Relaxed structures: CsMg2Cd2As3

The crystal structure of CsMg2Cd2As3 was changed from P-4m2 to P4mm or Pmmm. The composition was held, and the atoms and the lattice relaxed within each structure's symmetry.

CsMg2Cd2As3 (P-4m2), relaxed in PBEsol (VASP):
{"group": "P-4m2", "cell": {"a": 4.456, "c": 10.692}, "sites": [["As", "1d", 0, 0, 0.5], ["As", "2f", 0.5, 0.5, 0.2034], ["Cd", "2g", 0, 0.5, 0.6608], ["Cs", "1a", 0, 0, 0], ["Mg", "2g", 0, 0.5, 0.3393]]}

CsMg2Cd2As3 (P-4m2), relaxed in WC (GPAW):
{"group": "P-4m2", "cell": {"a": 4.457, "c": 10.694}, "sites": [["As", "1d", 0, 0, 0.5], ["As", "2f", 0.5, 0.5, 0.2036], ["Cd", "2g", 0, 0.5, 0.6608], ["Cs", "1a", 0, 0, 0], ["Mg", "2g", 0, 0.5, 0.3394]]}

CsMg2Cd2As3 (P4mm), relaxed in PBEsol (VASP):
{"group": "P4mm", "cell": {"a": 4.476, "c": 10.613}, "sites": [["As", "1a", 0, 0, 0.4878], ["As", "1b", 0.5, 0.5, 0.2085], ["As", "1b", 0.5, 0.5, 0.7995], ["Cd", "2c", 0, 0.5, 0.6582], ["Cs", "1a", 0, 0, 0.9992], ["Mg", "2c", 0, 0.5, 0.337]]}

CsMg2Cd2As3 (P4mm), relaxed in WC (GPAW):
{"group": "P4mm", "cell": {"a": 4.476, "c": 10.618}, "sites": [["As", "1a", 0, 0, 0.4884], ["As", "1b", 0.5, 0.5, 0.2085], ["As", "1b", 0.5, 0.5, 0.799], ["Cd", "2c", 0, 0.5, 0.6582], ["Cs", "1a", 0, 0, 0.9986], ["Mg", "2c", 0, 0.5, 0.3372]]}

CsMg2Cd2As3 (Pmmm), relaxed in WC (GPAW):
{"group": "Pmmm", "cell": {"a": 4.433, "b": 4.478, "c": 10.705}, "sites": [["As", "1c", 0, 0, 0.5], ["As", "2t", 0.5, 0.5, 0.2034], ["Cd", "2r", 0, 0.5, 0.3389], ["Cs", "1a", 0, 0, 0], ["Mg", "2s", 0.5, 0, 0.3395]]}
